Computed properties of TiIrBr6 (C2)

The starting structure is that of IrCl3 (C2/m), with half of the Ir replaced by Ti and Cl replaced by Br in one ordered arrangement. Relaxed with PBE+D3(BJ) (GPAW) in place of PBE+D3(BJ) (VASP), this cell has proportions that differ by 2%, so its geometry is uncertain.

The geometry is from PBE+D3(BJ) (VASP, 450 eV cutoff) under symmetry constraints.

Computing times, on virtual CPUs of a shared server
Method | k-points | One run
PBE+D3(BJ) (VASP) | 5×5×4 | 2.4 min on 12 CPUs
r2SCAN+rVV10 (VASP) | 5×5×4 | 20 min on 6 CPUs
One run is the wall time to compute the 8-atom cell from scratch, at fixed geometry with those k-points, plus any analysis of its bands, orbitals and charges, which differs between methods.

PBE+D3(BJ) often misses the gap of magnetic compounds like this one. The formation energy's elemental references include the Br2 molecule. The spins were started parallel, and another order may lie lower. A review of the runs doubts the band gap from r2SCAN+rVV10 (VASP), as the run may have ended in a false, metastable or unconverged electronic or spin state.

data_TiIrBr6
_symmetry_space_group_name_H-M 'C2'
_symmetry_Int_Tables_number 5
_cell_length_a 6.358
_cell_length_b 10.914
_cell_length_c 6.473
_cell_angle_alpha 90
_cell_angle_beta 108.52
_cell_angle_gamma 90
loop_
_atom_site_label
_atom_site_fract_x
_atom_site_fract_y
_atom_site_fract_z
Ti1 0 0.1672 0
Br1 0.2542 0.3295 0.236
Br2 0.233 0.9963 0.2413
Br3 0.2427 0.6738 0.2381
Ir1 0 0.8336 0

Ti has 6 Br at 2.55 to 2.58 Å; Ir has 6 Br at 2.51 Å.

Formation energy (eV/atom): PBE+D3(BJ) gives −0.924
Spin moment per atom (μB): PBE+D3(BJ) gives 0.13
Volume per atom (Å³): PBE+D3(BJ) gives 26.62

It has no band gap in PBE+D3(BJ). Local-orbital LDA in the program SIESTA disagrees on the volume per atom, giving 24.61 Å³.